Magnetic moments of RbPdCoF5 (Imma)

The starting structure is that of CsPd2F5 (Imma), with the Pd on one of its sites replaced by Co, and Cs replaced by Rb.

Method
VASP relaxed the atoms and the lattice in PBE+U, with PBE PAW potentials (F, Co, Rb_sv, Pd), a 520 eV cutoff, Gaussian smearing of 0.05 eV, U = 3.32 eV on Co d and 4×4×4 k-points along the computed cell's own vectors. r2SCAN was run once at that geometry, with no U, from the same starting spins. The spins are collinear and spin–orbit coupling is left out, so no moment has an orbital part. An atom's moment is the part within a sphere round it, so the atoms' moments needn't add up to the cell's. In a test, such moments on V to Ni lay typically 0.2 to 0.4 μB from measured ordered moments. In a test, a search of spin orders like the one below ended with antiparallel spins for three in four known antiferromagnets, and with parallel ones for seven in eight ferromagnets.

Computing times, on virtual CPUs of a shared Intel Xeon server
Method | k-points | Work | Runs | Total CPU time
PBE+U (VASP) | 4×4×4 | 1 cell of 16 atoms, relaxed | 4 | 12 h
r2SCAN (VASP) | 4×4×4 | 1 cell of 16 atoms, fixed geometry | 1 | 4.2 h
A total includes any relaxation, mostly from another method's geometry, and further runs for band edges, spin states, other properties or references, whose cells and meshes can differ.

The PBE+U formation energy is against the pure elements, each relaxed by the same method but with no U on Co. It includes the fitted corrections of Wang et al. (2021) that the Materials Project uses: −0.462 eV for each F and −1.638 eV for each Co. In a test on known compounds, such values lay typically 0.05 eV per atom from measured enthalpies, and over 0.18 in one case of ten. It doesn't show whether the crystal is stable against other compounds.

Structure
The crystal is orthorhombic (Imma). Its 16-atom cell in JSON:
{"lattice_angstrom": [[-3.2656, 3.8428, 5.3726], [3.2656, -3.8428, 5.3726], [3.2656, 3.8428, -5.3726]], "species": ["F", "F", "F", "F", "F", "F", "F", "F", "F", "F", "Co", "Co", "Rb", "Rb", "Pd", "Pd"], "fractional": [[0.4514, 0.1192, 0.8157], [0.5486, 0.3643, 0.6677], [0.1966, 0.8808, 0.8323], [0.8034, 0.6357, 0.6843], [0.5486, 0.8808, 0.1843], [0.4514, 0.6357, 0.3323], [0.8486, 0.5986, 0.25], [0.1514, 0.4014, 0.75], [0.1966, 0.3643, 0.3157], [0.8034, 0.1192, 0.1677], [0.5, 0.5, 0.5], [0.5, 0.0, 0.0], [0.8587, 0.1087, 0.75], [0.1413, 0.8913, 0.25], [0.5, 0.5, 0.0], [0.0, 0.5, 0.5]]}

Spin moments in μB, in the same order of atoms:
PBE+U: 0.12 0.12 0.12 0.12 0.12 0.12 0.17 0.17 0.12 0.12 2.76 2.76 0.00 0.00 1.48 1.48
r2SCAN: 0.07 0.07 0.07 0.07 0.07 0.07 0.00 0.00 0.07 0.07 2.62 2.62 0.00 0.00 0.01 0.01

Results
Property | Method and value
Net spin moment of the 16-atom cell | PBE+U gives 10.00 μB, r2SCAN gives 5.82 μB
Formation energy | PBE+U gives −2.106 eV/atom
Volume | PBE+U gives 16.85 Å³ per atom

In PBE+U the state given has parallel spins, and a gap at the computed k-points. Its spins started with sizes of 4 μB on Co. The crystal was first relaxed from a start with parallel spins, and one other pattern of signs was then tried at that geometry. The first state is the one given. The other had antiparallel spins that cancel, and lay 363 meV per atom of Co above it. An order that wasn't tried may lie lower. The relaxation kept the symmetry of the atoms and their starting spins. Any distortions of under 0.02 Å were then averaged out. r2SCAN reached another spin state than PBE+U did.